Crystal record: BaScInSi2 (Cmmm)

BaScInSi2 was derived from BaHfInGe2 (Cmmm; itself made from Ce2InGe2 by substitution) by replacing Ge by Si, then replacing Hf by Sc.

Method
We optimised the atoms and lattice with plane-wave PBE in VASP, keeping the symmetry. For comparison we relaxed it with the machine-learned potential PET-OMat-S.

Computing times, on virtual CPUs of a shared server
Method | k-points | One run
PBE (VASP) | 4×4×9 | 4.8 min on 1 CPU
PET-OMat-S | n/a | under 1 s on 1 CPU
One run is the wall time to compute the 10-atom cell from scratch, at fixed geometry with those k-points, plus any analysis of its bands, orbitals and charges, which differs between methods.

The density of states is a broadened average over interpolated bands, and can be 20% or more from the value at the Fermi level itself.

Structure
{"space_group": "Cmmm (No. 65)", "abc_angstrom": [10.977, 12.055, 3.812], "angles": [90, 90, 90], "sites": [["Si", "4i", 0, 0.1821, 0], ["Si", "4g", 0.3953, 0, 0], ["In", "4e", 0.25, 0.25, 0], ["Ba", "4h", 0.1572, 0, 0.5], ["Sc", "4j", 0, 0.3491, 0.5]]}

Properties
Method | Formation energy (eV/atom) | Volume per atom (Å³) | Density of states at E_F (states/eV per atom)
PBE | −0.314 | 25.22 | 0.51
PET-OMat-S | −0.308 | 25.07 | n/a

It has no band gap in PBE, and the states at the Fermi level are mainly Sc d and Si p.

Stability
At 0 K, PET-OMat-S finds almost no stiffness against one strain.